Relaxed structures: GaPt7

In GaPt7, every Ga atom was replaced by Cu, Ag or Cd. Each began in the structure of GaPt7, and the atoms and the lattice relaxed within its symmetry.

CdPt7 (Fm-3m), held on the lattice of GaPt7, relaxed in PBEsol (VASP):
{"group": "Fm-3m", "cell": {"a": 7.81}, "sites": [["Cd", "4b", 0, 0, 0.5], ["Pt", "4a", 0, 0, 0], ["Pt", "24d", 0, 0.25, 0.25]]}
